Relaxed structures: MnZnF4

The crystal structure of MnZnF4 was changed from P-1 to C2/c or Pnc2. The composition was held, and the atoms and the lattice relaxed within each structure's symmetry.

MnZnF4 (P-1), spin-polarized, not the ground state, relaxed in r2SCAN:
{"group": "P-1", "cell": {"a": 7.11, "b": 7.116, "c": 7.473, "alpha": 115.72, "beta": 115.36, "gamma": 95.32}, "sites": [["F", "2i", 0.0173, 0.5969, 0.8902], ["F", "2i", 0.1149, 0.0555, 0.8944], ["F", "2i", 0.157, 0.2313, 0.6218], ["F", "2i", 0.2065, 0.6307, 0.6049], ["F", "2i", 0.2874, 0.8717, 0.3871], ["F", "2i", 0.36, 0.2729, 0.4052], ["F", "2i", 0.3757, 0.4739, 0.1107], ["F", "2i", 0.4782, 0.8999, 0.1127], ["Mn", "2i", 0.0427, 0.2846, 0.3324], ["Mn", "2i", 0.4578, 0.2181, 0.167], ["Zn", "2i", 0.0411, 0.2998, 0.8354], ["Zn", "2i", 0.4585, 0.2012, 0.6647]]}

MnZnF4 (P-1), spin-polarized, not the ground state, relaxed in r2SCAN+rVV10:
{"group": "P-1", "cell": {"a": 7.08, "b": 7.09, "c": 7.437, "alpha": 115.79, "beta": 115.39, "gamma": 95.29}, "sites": [["F", "2i", 0.0193, 0.5982, 0.8922], ["F", "2i", 0.1149, 0.0566, 0.8968], ["F", "2i", 0.1557, 0.2289, 0.6194], ["F", "2i", 0.2052, 0.6312, 0.6015], ["F", "2i", 0.288, 0.8719, 0.3886], ["F", "2i", 0.3619, 0.2758, 0.4079], ["F", "2i", 0.3757, 0.4731, 0.108], ["F", "2i", 0.4751, 0.8987, 0.1101], ["Mn", "2i", 0.0419, 0.2835, 0.3304], ["Mn", "2i", 0.4589, 0.2194, 0.1688], ["Zn", "2i", 0.0403, 0.2992, 0.8337], ["Zn", "2i", 0.4592, 0.2018, 0.6663]]}

MnZnF4 (P-1), spin-polarized, not the ground state, relaxed in r2SCAN50:
{"group": "P-1", "cell": {"a": 7.062, "b": 7.063, "c": 7.414, "alpha": 115.76, "beta": 115.42, "gamma": 95.24}, "sites": [["F", "2i", 0.0158, 0.5957, 0.89], ["F", "2i", 0.1153, 0.0566, 0.8943], ["F", "2i", 0.1587, 0.2326, 0.6235], ["F", "2i", 0.2062, 0.6298, 0.6057], ["F", "2i", 0.2876, 0.8727, 0.3863], ["F", "2i", 0.3602, 0.2723, 0.406], ["F", "2i", 0.3741, 0.4746, 0.1111], ["F", "2i", 0.4796, 0.9007, 0.1137], ["Mn", "2i", 0.0431, 0.2847, 0.3328], ["Mn", "2i", 0.4576, 0.2183, 0.1671], ["Zn", "2i", 0.0407, 0.2998, 0.8352], ["Zn", "2i", 0.459, 0.2013, 0.665]]}

MnZnF4 (C2/c), spin-polarized, relaxed in PBEsol:
{"group": "C2/c", "cell": {"a": 11.123, "b": 5.329, "c": 5.098, "beta": 112.35}, "sites": [["F", "8f", 0.1086, 0.0845, 0.6583], ["F", "8f", 0.1392, 0.412, 0.2184], ["Mn", "4c", 0.25, 0.25, 0], ["Zn", "4e", 0, 0.2032, 0.25]]}

MnZnF4 (C2/c), spin-polarized, relaxed in HSE06:
{"group": "C2/c", "cell": {"a": 11.208, "b": 5.39, "c": 5.134, "beta": 112.46}, "sites": [["F", "8f", 0.1072, 0.087, 0.6587], ["F", "8f", 0.1396, 0.4066, 0.2207], ["Mn", "4c", 0.25, 0.25, 0], ["Zn", "4e", 0, 0.2005, 0.25]]}

MnZnF4 (C2/c), spin-polarized, relaxed in r2SCAN50:
{"group": "C2/c", "cell": {"a": 11.005, "b": 5.22, "c": 5.068, "beta": 112.23}, "sites": [["F", "8f", 0.1122, 0.071, 0.6454], ["F", "8f", 0.1361, 0.4237, 0.2155], ["Mn", "4c", 0.25, 0.25, 0], ["Zn", "4e", 0, 0.2052, 0.25]]}

MnZnF4 (Pnc2), spin-polarized, not the ground state, relaxed in r2SCAN+rVV10:
{"group": "Pnc2", "cell": {"a": 5.229, "b": 4.81, "c": 5.677}, "sites": [["F", "4c", 0.165, 0.2397, 0.2677], ["F", "4c", 0.32, 0.7201, 0.5537], ["Mn", "2b", 0.5, 0, 0.3373], ["Zn", "2a", 0, 0, 0.9963]]}

MnZnF4 (Pnc2), spin-polarized, not the ground state, relaxed in r2SCAN50:
{"group": "Pnc2", "cell": {"a": 5.208, "b": 4.792, "c": 5.669}, "sites": [["F", "4c", 0.162, 0.2368, 0.271], ["F", "4c", 0.321, 0.7169, 0.5508], ["Mn", "2b", 0.5, 0, 0.3348], ["Zn", "2a", 0, 0, 0.998]]}
